Relaxed structures: InGaS2

In InGaS2, one S atom in 16 (next to 2 Ga and 1 In) was replaced by P or Cl. All runs used one cell of 32 atoms, in which the atoms and the lattice relaxed.

P substituting for S (next to 2 Ga and 1 In) in InGaS2 (Pmn21), 1 in 16, relaxed in PBEsol:
32
Lattice="-7.556 -4.3532 -0.0211 7.556 -4.3532 -0.0211 0 4.3906 10.2281" pbc="T T T"
In -3.773 -4.964 1.094
In -0.003 -4.982 1.116
In 3.781 -4.982 1.116
In -0.005 -0.611 1.115
S -5.667 -3.285 1.583
S -1.884 -3.295 1.592
S 1.889 -3.314 1.587
S 5.662 -3.295 1.592
S -0.002 -5.587 3.585
S -3.776 -1.234 3.606
S 0.004 -1.212 3.599
S 3.774 -1.212 3.599
Ga -5.667 -2.683 3.828
Ga -1.88 -2.638 3.818
Ga 1.889 -2.633 3.817
Ga 5.658 -2.638 3.818
In -1.866 -3.668 6.246
In 1.889 -3.721 6.228
In -1.912 0.685 6.268
In 1.889 0.701 6.293
S -0.001 -5.37 6.721
S -3.777 -1.017 6.742
S -0.027 -1.01 6.666
S 3.805 -1.01 6.666
S -1.846 -3.066 8.728
S 1.889 -3.058 8.695
S -1.932 1.287 8.749
P 1.889 1.14 8.799
Ga 0.039 -1.604 8.888
Ga 3.739 -1.604 8.888
Ga -3.801 -1.763 8.954
Ga 0.023 2.59 8.975

P substituting for S (next to 2 Ga and 1 In) in InGaS2 (Pmn21), 1 in 16, relaxed in r2SCAN (doubtful: it relaxed to a cell whose proportions differ from the given one's by over 8%):
32
Lattice="-7.5897 -4.9096 -0.0354 7.5897 -4.9096 -0.0354 0 4.9863 10.0649" pbc="T T T"
In -0.022 -5.629 1.072
In 3.817 -5.629 1.072
In -3.767 -5.549 1.079
In -0.028 -0.639 1.115
S 1.897 -4.015 1.53
S -5.692 -3.984 1.614
S -1.868 -3.979 1.642
S 5.662 -3.979 1.642
S 0.006 -6.588 3.429
S -3.801 -1.679 3.465
S 0.014 -1.66 3.452
S 3.781 -1.66 3.452
Ga -5.692 -3.09 3.743
Ga -1.883 -3.036 3.746
Ga 1.897 -3.045 3.674
Ga 5.677 -3.036 3.746
In 1.897 -4.167 6.108
In -1.895 -4.147 6.146
In -1.9 0.763 6.181
In 1.897 0.752 6.232
S 0.004 -5.75 6.645
S -0.018 -0.871 6.628
S 3.813 -0.871 6.628
S -3.799 -0.84 6.68
S -1.885 -3.16 8.492
S 1.897 -3.15 8.459
S -1.91 1.75 8.528
P 1.897 1.774 8.575
Ga 0 -1.777 8.737
Ga 3.795 -1.777 8.737
Ga -3.779 -1.786 8.809
Ga -0.015 3.124 8.845

Cl substituting for S (next to 2 Ga and 1 In) in InGaS2 (Pmn21), 1 in 16, relaxed in PBEsol:
32
Lattice="-7.6241 -4.2128 0.0144 7.6241 -4.2128 0.0144 0 4.1873 10.3847" pbc="T T T"
In 0.004 -4.871 1.192
In 3.808 -4.871 1.192
In -3.812 -4.943 1.277
In 0 -0.73 1.262
S -5.718 -3.221 1.613
S -1.904 -3.188 1.639
S 5.716 -3.188 1.639
S 1.906 -3.158 1.658
S -0.002 -5.394 3.709
S -3.81 -1.181 3.694
Ga -5.718 -2.594 3.847
S 0.005 -1.185 3.777
S 3.807 -1.185 3.777
Ga -1.902 -2.618 3.897
Ga 1.906 -2.622 3.929
Ga 5.714 -2.618 3.897
In -1.901 0.619 6.339
In 1.906 0.615 6.275
In -1.911 -3.594 6.353
In 1.906 -3.612 6.38
S -0.01 -5.332 6.796
S -3.802 -1.119 6.782
S 0.029 -1.027 6.881
S 3.784 -1.027 6.881
S -1.827 -3.103 8.886
S 1.906 -3.141 8.901
S -1.985 1.109 8.872
Cl 1.906 1.287 8.88
Ga 0.055 -1.678 9.12
Ga 3.758 -1.678 9.12
Ga -3.527 -1.387 9.083
Ga -0.285 2.826 9.069

Cl substituting for S (next to 2 Ga and 1 In) in InGaS2 (Pmn21), 1 in 16, relaxed in r2SCAN (doubtful: it relaxed to a cell whose proportions differ from the given one's by over 8%):
32
Lattice="-7.6155 -4.5996 0.0323 7.6155 -4.5996 0.0323 0 4.5274 10.3025" pbc="T T T"
In 0.005 -5.289 1.22
In 3.802 -5.289 1.22
In -3.802 -5.346 1.296
In -0.006 -0.747 1.263
S -5.712 -3.679 1.694
S -1.898 -3.658 1.722
S 5.706 -3.658 1.722
S 1.904 -3.639 1.71
S -3.804 -1.479 3.638
S -0.003 -6.079 3.67
S 0.01 -1.491 3.722
S 3.798 -1.491 3.722
Ga -5.712 -2.851 3.846
Ga -1.901 -2.886 3.905
Ga 1.904 -2.903 3.918
Ga 5.709 -2.886 3.905
In 1.904 0.52 6.176
In -1.903 -3.995 6.326
In 1.904 -4.034 6.333
In -1.904 0.604 6.293
S -0.014 -5.675 6.803
S -3.794 -1.076 6.771
S 0.013 -0.985 6.899
S 3.795 -0.985 6.899
S -1.971 1.378 8.748
Cl 1.904 1.54 8.717
S -1.837 -3.221 8.781
S 1.904 -3.248 8.779
Ga -3.54 -1.574 9.027
Ga -0.267 3.025 8.995
Ga 0.047 -1.826 9.076
Ga 3.761 -1.826 9.076
